Tetragonal Ta5VAu2 from first principles

Ta5VAu2 was built from Ta5VPt2 (P-4m2) by replacing Pt by Au.

Method
Structure relaxed by r2SCAN in the program VASP. Also run on that structure: MS-B86bl (VASP). Relaxed separately: PBEsol (VASP) and the machine-learned potential MACE-MPA-0.

Computing times, on virtual CPUs of a shared Intel Xeon server
Method | k-points | One run
r2SCAN (VASP) | 8×8×8 | not given
r2SCAN (GPAW) | 8×8×8 | 5.8 min on 8 CPUs
PBEsol (VASP) | 8×8×8 | not given
MS-B86bl (VASP) | 8×8×8 | not given
MACE-MPA-0 | n/a | under 1 s on 1 CPU
PBEsol+DMFT (w2dynamics) | 8×8×8 | not given
One run is the wall time to compute the 8-atom cell from scratch, at fixed geometry with those k-points, plus any analysis of its bands, orbitals and charges, which differs between methods. DMFT's k-points and times are for primitive cells, which can have fewer atoms, and one run covers its bands and all the iterations of its loop.

r2SCAN tends to overstate a metal's moments. MS-B86bl is a meta-GGA “made simple”, meant for molecules on metals. The density of states is a broadened average over interpolated bands, and can be 20% or more from the value at the Fermi level itself. The spins were started parallel, and another order may lie lower.

Properties
Property | r2SCAN | PBEsol | MACE-MPA-0 | MS-B86bl
Formation energy (eV/atom) | −0.069 | −0.062 | −0.050 | n/a
Spin moment per atom (μB) | 0.27 | 0.22 | n/a | 0.26
Volume per atom (Å³) | 17.26 | 16.86 | 16.93 | n/a
Bulk modulus (GPa) | n/a | n/a | 198 | n/a
Density of states at E_F (states/eV per atom) | 0.91 | 1.22 | n/a | 0.99

It has no band gap in r2SCAN, and the states at the Fermi level are mainly Ta d. Dynamical mean-field theory (PBEsol+DMFT in w2dynamics; U = 4.9 eV and J = 0.64 eV on V d) describes the paramagnet at 600 K. Such results depend on U and J. The paramagnet is a metal whose quasiparticles are damped, so its mass enhancement is rough. It has a mass enhancement of 1.4 and unscreened d moments of up to 1.1 μB.

Stability
At 0 K, MACE-MPA-0 finds no imaginary vibration in a supercell of 64 atoms.

Structure
The crystal is tetragonal (P-4m2). Its primitive cell in POSCAR format:
Ta5VAu2
1.0
5.1858 0 0
0 5.1858 0
0 0 5.1353
V Ta Au
1 5 2
Direct
0 0 0.5
0 0 0
0.5 0.2505 0.2484
0.2505 0.5 0.7516
0.5 0.7495 0.2484
0.7495 0.5 0.7516
0.5 0 0.7402
0 0.5 0.2598